Relaxed structures: WNi7

In WNi7, every W atom was replaced by Nb, Mo or Re. Each began in the structure of WNi7, and the atoms and the lattice relaxed within its symmetry.

WNi7 (Fm-3m), spin-polarized, relaxed in TM (VASP) (doubtful):
{"group": "Fm-3m", "cell": {"a": 7.074}, "sites": [["Ni", "4b", 0, 0, 0.5], ["Ni", "24d", 0, 0.25, 0.25], ["W", "4a", 0, 0, 0]]}

MoNi7 (Fm-3m), spin-polarized, relaxed in PBEsol (our DFT code):
{"group": "Fm-3m", "cell": {"a": 7.052}, "sites": [["Mo", "4a", 0, 0, 0], ["Ni", "4b", 0, 0, 0.5], ["Ni", "24d", 0, 0.25, 0.25]]}

MoNi7 (Fm-3m), spin-polarized, relaxed in TM (VASP) (doubtful):
{"group": "Fm-3m", "cell": {"a": 7.067}, "sites": [["Mo", "4a", 0, 0, 0], ["Ni", "4b", 0, 0, 0.5], ["Ni", "24d", 0, 0.25, 0.25]]}

ReNi7 (Fm-3m), spin-polarized, relaxed in TM (VASP) (doubtful):
{"group": "Fm-3m", "cell": {"a": 7.05}, "sites": [["Ni", "4b", 0, 0, 0.5], ["Ni", "24d", 0, 0.25, 0.25], ["Re", "4a", 0, 0, 0]]}
